Orthorhombic La2NiCu from first principles

The starting structure is a calculated one from the Alexandria database (agm003192113).

How was it computed?
Structure relaxed by PBEsol in our DFT code. Relaxed separately: the hybrid HSE06 (our DFT code).

Computing times, on virtual CPUs of a shared AMD EPYC server
Method | k-points | One run
PBEsol (our DFT code) | 8×10×10 | 57 s on 1 CPU
r2SCAN (our DFT code) | 8×10×10 | 95 s on 1 CPU
SCAN+rVV10 (VASP) | 8×10×10 | not given
HSE06 (our DFT code) | 7×8×8 | 82 s on 4 CPUs
One run is the wall time to compute the 4-atom cell from scratch, at fixed geometry with those k-points, plus any analysis of its bands, orbitals and charges, which differs between methods.

The properties listed below are for a state with no moment on Ni. The plasma energy is the unscreened one, from the bands' slopes on the Fermi surface, which was sampled on a fine grid of its own, and not on the k-mesh. It is not the plasmon's energy, which is shifted by transitions between bands. Among metals that have been measured, Drude fits to optical data mostly come within 10% of such values for simple and noble metals. They are up to about 40% lower for transition metals and their compounds, and lower still for strongly correlated ones. The mean over directions is a root mean square. The resistivity is only the part that phonons cause in a perfect, ordered crystal, by the Boltzmann equation with harmonic phonons and no thermal expansion. In tests, half of 74 compounds measured 1.1 to 2 times r2SCAN's value, or 1.2 to 2.1 times PBEsol's, in part from their defects. A quarter measured more, carbides often several times as much, and a few about a third less than was computed. With a mean free path under about 3 nm a real metal's resistivity begins to saturate. That is left out, and may be why PBEsol puts titanium's and vanadium's about 25% high. The mean over directions is the inverse of the mean conductivity, and is near a polycrystal's value. HSE06 tends to make a metal's bands too wide and its moments too large, so a GGA is often nearer to measurement.

What does the calculation predict?
Formation energy (eV/atom): PBEsol gives −0.197, HSE06 gives −0.225
Volume per atom (Å³): PBEsol gives 22.85, HSE06 gives 24.57
Resistivity from phonons at 300 K (mean over directions), in μΩ cm: PBEsol gives 90.0
Drude plasma energy (mean over directions), in eV: PBEsol gives 3.57

It has no band gap in PBEsol. It has none in HSE06 either. LDA in the program GPAW has no result, as it didn't converge within the allowed steps.

What is known of its stability?
At 0 K, PBEsol finds no imaginary vibration in a supercell of 192 atoms, though r2SCAN in our DFT code finds an imaginary vibration in a supercell of 192 atoms, which may only come from too few k-points.

Where are the atoms?
data_La2NiCu
_symmetry_space_group_name_H-M 'Amm2'
_symmetry_Int_Tables_number 38
_cell_length_a 4.4
_cell_length_b 3.838
_cell_length_c 10.821
_cell_angle_alpha 90
_cell_angle_beta 90
_cell_angle_gamma 90
loop_
_atom_site_label
_atom_site_fract_x
_atom_site_fract_y
_atom_site_fract_z
Ni1 0 0 0.6972
Cu1 0.5 0 0.5692
La1 0 0 0.9988
La2 0.5 0 0.2736